Relaxed structures: Nb3Mo3PtAl

In Nb3Mo3PtAl, every Mo atom was replaced by Ta or W. Each began in the structure of Nb3Mo3PtAl, and the atoms and the lattice relaxed within its symmetry.

Nb3Mo3PtAl (R3), relaxed in revPBE (Quantum ESPRESSO):
{"group": "R3", "cell": {"a": 7.227, "c": 8.805}, "sites": [["Al", "3a", 0, 0, 0.002], ["Mo", "9b", 0.0883, 0.4144, 0.9169], ["Nb", "9b", 0.0788, 0.6681, 0.4155], ["Pt", "3a", 0, 0, 0.501]]}

Nb3Mo3PtAl (R3), relaxed in PW91 (SIESTA):
{"group": "R3", "cell": {"a": 7.218, "c": 8.793}, "sites": [["Al", "3a", 0, 0, 0.0018], ["Mo", "9b", 0.0882, 0.4144, 0.917], ["Nb", "9b", 0.0785, 0.668, 0.4153], ["Pt", "3a", 0, 0, 0.5011]]}

Nb3Ta3PtAl (R3), relaxed in PBEsol (VASP):
{"group": "R3", "cell": {"a": 7.265, "c": 8.898}, "sites": [["Al", "3a", 0, 0, 0], ["Nb", "9b", 0.0834, 0.6673, 0.4164], ["Pt", "3a", 0, 0, 0.4983], ["Ta", "9b", 0.0013, 0.2505, 0.2509]]}

Nb3Ta3PtAl (R3), relaxed in PW91 (SIESTA):
{"group": "R3", "cell": {"a": 7.348, "c": 8.999}, "sites": [["Al", "3a", 0, 0, 0.9999], ["Nb", "9b", 0.083, 0.6668, 0.4166], ["Pt", "3a", 0, 0, 0.4981], ["Ta", "9b", 0.0011, 0.2503, 0.2507]]}

Nb3W3PtAl (R3), relaxed in revPBE (Quantum ESPRESSO):
{"group": "R3", "cell": {"a": 7.251, "c": 8.814}, "sites": [["Al", "3a", 0, 0, 0.0012], ["Nb", "9b", 0.0001, 0.7443, 0.7487], ["Pt", "3a", 0, 0, 0.4999], ["W", "9b", 0.0874, 0.4153, 0.9176]]}

Nb3W3PtAl (R3), relaxed in PW91 (SIESTA):
{"group": "R3", "cell": {"a": 7.248, "c": 8.797}, "sites": [["Al", "3a", 0, 0, 0.001], ["Nb", "9b", 0.0007, 0.7441, 0.7483], ["Pt", "3a", 0, 0, 0.5001], ["W", "9b", 0.0869, 0.4147, 0.918]]}

Nb3Ta3PtAl (R3), held on the lattice of Nb3Mo3PtAl, relaxed in r2SCAN (VASP):
{"group": "R3", "cell": {"a": 7.185, "c": 8.743}, "sites": [["Al", "3a", 0, 0, 0.0002], ["Nb", "9b", 0.0833, 0.6674, 0.4167], ["Pt", "3a", 0, 0, 0.4985], ["Ta", "9b", 0.0007, 0.2504, 0.2505]]}

Nb3Ta3PtAl (R3), held on the lattice of Nb3Mo3PtAl, relaxed in PBEsol (VASP):
{"group": "R3", "cell": {"a": 7.131, "c": 8.691}, "sites": [["Al", "3a", 0, 0, 0.9999], ["Nb", "9b", 0.0833, 0.6674, 0.4165], ["Pt", "3a", 0, 0, 0.4988], ["Ta", "9b", 0.0012, 0.2506, 0.2506]]}

Nb3Ta3PtAl (R3), held on the lattice of Nb3Mo3PtAl, relaxed in PW91 (SIESTA):
{"group": "R3", "cell": {"a": 7.218, "c": 8.794}, "sites": [["Al", "3a", 0, 0, 0], ["Nb", "9b", 0.0831, 0.667, 0.4168], ["Pt", "3a", 0, 0, 0.4987], ["Ta", "9b", 0.0008, 0.2504, 0.2503]]}
